Orthorhombic Ti3W4 from first principles

The starting structure is that of W (Im-3m), with 3/7 of the W replaced by Ti in one ordered arrangement.

r2SCAN: meta-GGA DFT (our DFT code), gave the structure
HSE06: hybrid DFT (our DFT code), at the r2SCAN geometry
PBEsol: plane-wave DFT (our DFT code), relaxed for itself
PET-OMat-S: machine-learned potential, relaxed for itself

Computing times, on virtual CPUs of a shared AMD EPYC server
Method | k-points | One run
r2SCAN (our DFT code) | 15×15×15 | 3.3 min on 8 CPUs
r2SCAN (VASP) | 15×15×15 | not given
PBEsol (our DFT code) | 15×15×15 | 3.7 min on 2 CPUs
r2SCAN+rVV10 (our DFT code) | 15×15×15 | 98 s on 4 CPUs
HSE06 (our DFT code) | 14×14×14 | 3.6 min on 16 CPUs
HISS (our DFT code) | 14×14×14 | 4.1 min on 16 CPUs
PET-OMat-S | n/a | under 1 s on 1 CPU
One run is the wall time to compute the 7-atom cell from scratch, at fixed geometry with those k-points, plus any analysis of its bands, orbitals and charges, which differs between methods.

HSE06 tends to make a metal's bands too wide and its moments too large, so a GGA is often nearer to measurement. The density of states is a broadened average over interpolated bands, and can be 20% or more from the value at the Fermi level itself.

The crystal is orthorhombic (Fmm2). Its primitive cell in JSON:
{"lattice_angstrom": [[1.587, 2.2638, 0.0], [-1.587, 2.2638, 0.0], [1.587, 0.0, 15.7584]], "species": ["Ti", "Ti", "Ti", "W", "W", "W", "W"], "fractional": [[0.9965, 0.0035, 0.007], [0.8565, 0.1435, 0.2871], [0.5747, 0.4253, 0.8505], [0.4271, 0.5729, 0.1459], [0.2851, 0.7149, 0.4298], [0.7152, 0.2848, 0.5697], [0.145, 0.855, 0.7101]]}

Property | Method and value
Formation energy (eV/atom) | r2SCAN gives 0.013, PBEsol gives −0.008, PET-OMat-S gives −0.004
Volume per atom (Å³) | r2SCAN gives 16.18, PBEsol gives 15.84, PET-OMat-S gives 16.39
Density of states at E_F (states/eV per atom) | r2SCAN gives 1.12, HSE06 gives 0.81, PBEsol gives 1.19
Highest phonon at Γ (cm⁻¹) | PBEsol gives 245, PET-OMat-S gives 225

It has no band gap in r2SCAN, and the states at the Fermi level are mainly Ti d and W d. It has none in HSE06 or HISS either.

At 0 K, PBEsol finds it unstable against strain.